Relaxed structures: CdZnO2

Films of CdZnO2 with (010) faces were cut to different thicknesses. Each has the bulk's composition, and bare surfaces. Indices refer to the conventional cell of the ordered crystal (Pmc21). The in-plane lattice was held at the bulk's, and all atoms relaxed.

The (010) surface of CdZnO2 (Pmc21), 6.0 Å film, relaxed in PBEsol (VASP):
8
Lattice="5.4912 0 0 0 3.3798 0 0 0 16.9109" pbc="T T F"
O 0.654 0 6.353
Zn 5.422 1.69 6.763
Cd 2.414 0 7.574
O 3.807 1.69 7.848
O 1.061 1.69 9.063
Cd 5.16 0 9.336
Zn 2.677 1.69 10.148
O 3.399 0 10.558

The (010) surface of CdZnO2 (Pmc21), 12.0 Å film, relaxed in PBEsol (VASP):
16
Lattice="5.4912 0 0 0 3.3798 0 0 0 22.9013" pbc="T T F"
O 0.475 0 6.509
Cd 2.514 0 6.913
Zn 0.008 1.69 7.34
O 3.573 1.69 7.699
O 0.859 1.69 9.207
Zn 2.799 1.69 9.541
Cd 0.056 0 10.322
O 3.328 0 10.424
O 0.582 0 12.477
Cd 2.802 0 12.579
Zn 0.054 1.69 13.36
O 3.605 1.69 13.695
O 0.827 1.69 15.203
Zn 2.754 1.69 15.561
Cd 5.259 0 15.988
O 3.22 0 16.392

The (010) surface of CdZnO2 (Pmc21), 18.0 Å film, relaxed in PBEsol (VASP):
24
Lattice="5.4912 0 0 0 3.3798 0 0 0 28.8917" pbc="T T F"
O 0.453 0 6.515
Cd 2.499 0 6.881
Zn 5.484 1.69 7.355
O 3.55 1.69 7.674
O 0.831 1.69 9.221
Zn 2.777 1.69 9.513
Cd 0.047 0 10.357
O 3.312 0 10.394
O 0.553 0 12.512
Cd 2.771 0 12.532
Zn 0.049 1.69 13.443
O 3.583 1.69 13.647
O 0.837 1.69 15.244
Zn 2.795 1.69 15.448
Cd 0.025 0 16.359
O 3.299 0 16.38
O 0.566 0 18.497
Cd 2.792 0 18.535
Zn 0.032 1.69 19.378
O 3.576 1.69 19.671
O 0.804 1.69 21.217
Zn 2.738 1.69 21.537
Cd 5.245 0 22.01
O 3.199 0 22.376
